Relaxed structures: CdZn2O3

In CdZn2O3, every Cd atom was replaced by Mg or Ge. Each began in the structure of CdZn2O3, and the atoms and the lattice relaxed within its symmetry.

GeZn2O3 (P63mc), unstable to distortion according to a learned potential, relaxed in PBE (VASP):
{"group": "P6_3mc", "cell": {"a": 3.312, "c": 17.467}, "sites": [["Ge", "2b", "1/3", "2/3", 0.0008], ["O", "2b", "1/3", "2/3", 0.2054], ["O", "2b", "1/3", "2/3", 0.5567], ["O", "2b", "1/3", "2/3", 0.8536], ["Zn", "2b", "1/3", "2/3", 0.3254], ["Zn", "2b", "1/3", "2/3", 0.6779]]}

GeZn2O3 (P63mc), unstable to distortion according to a learned potential, relaxed in r2SCAN (our DFT code):
{"group": "P6_3mc", "cell": {"a": 3.269, "c": 17.63}, "sites": [["Ge", "2b", "1/3", "2/3", 0.0089], ["O", "2b", "1/3", "2/3", 0.2008], ["O", "2b", "1/3", "2/3", 0.5603], ["O", "2b", "1/3", "2/3", 0.8405], ["Zn", "2b", "1/3", "2/3", 0.3233], ["Zn", "2b", "1/3", "2/3", 0.6859]]}

MgZn2O3 (P63mc), held on the lattice of CdZn2O3, relaxed in PBEsol (our DFT code):
{"group": "P6_3mc", "cell": {"a": 3.315, "c": 16.498}, "sites": [["Mg", "2b", "1/3", "2/3", 0.001], ["O", "2b", "1/3", "2/3", 0.2069], ["O", "2b", "1/3", "2/3", 0.5408], ["O", "2b", "1/3", "2/3", 0.8744], ["Zn", "2b", "1/3", "2/3", 0.3315], ["Zn", "2b", "1/3", "2/3", 0.6651]]}

MgZn2O3 (P63mc), held on the lattice of CdZn2O3, relaxed in PBE (VASP):
{"group": "P6_3mc", "cell": {"a": 3.383, "c": 16.759}, "sites": [["Mg", "2b", "1/3", "2/3", 0.0011], ["O", "2b", "1/3", "2/3", 0.2066], ["O", "2b", "1/3", "2/3", 0.5395], ["O", "2b", "1/3", "2/3", 0.8753], ["Zn", "2b", "1/3", "2/3", 0.3324], ["Zn", "2b", "1/3", "2/3", 0.6648]]}

MgZn2O3 (P63mc), held on the lattice of CdZn2O3, relaxed in r2SCAN (our DFT code):
{"group": "P6_3mc", "cell": {"a": 3.324, "c": 16.517}, "sites": [["Mg", "2b", "1/3", "2/3", 0.0009], ["O", "2b", "1/3", "2/3", 0.2068], ["O", "2b", "1/3", "2/3", 0.5404], ["O", "2b", "1/3", "2/3", 0.8746], ["Zn", "2b", "1/3", "2/3", 0.3318], ["Zn", "2b", "1/3", "2/3", 0.6652]]}
